Pb2TiVO6 (Pmm2)

The starting structure is that of PbTiO3 (P4mm), with half of the Ti replaced by V in one ordered arrangement.

The DFT code relaxed the cell in LDA, with the DFT code's soft PAW datasets, plane waves to 420 eV, Gaussian smearing of 0.1 eV.

Computing times, on virtual CPUs of a shared Intel Xeon (Granite Rapids) server
Method | k-points | One run
LDA | 9×5×9 | 94 s on 1 CPU
r2SCAN | 9×5×9 | 81 s on 1 CPU
One run is the wall time to compute the 10-atom cell from scratch, at fixed geometry with those k-points, plus any analysis of its bands, orbitals and charges, which differs between methods.

The relaxed crystal lies within 0.1 Å of the higher symmetry P4/mmm. In a test of crystals so near a higher symmetry, about one in twenty had stopped over 1 meV per atom short of its minimum. The density of states is a broadened average over interpolated bands, and can be 20% or more from the value at the Fermi level itself.

The crystal is orthorhombic, Pmm2 (No. 25), with a = 3.847 Å, b = 7.697 Å, c = 3.848 Å. Its sites are O 2h (1/2, 0.245, 0.463), 1a (0, 0, 0.463), 1c (1/2, 0, 0.962), 1b (0, 1/2, 0.466), 1d (1/2, 1/2, 0.963); Ti 1d (1/2, 1/2, 0.460); V 1c (1/2, 0, 0.463); Pb 2g (0, 0.249, 0.958).

Property | LDA
Formation energy (eV/atom) | −2.401
Volume per atom (Å³) | 11.39
Density of states at E_F (states/eV per atom) | 0.29

It has no band gap in LDA, and the states at the Fermi level are mainly V d.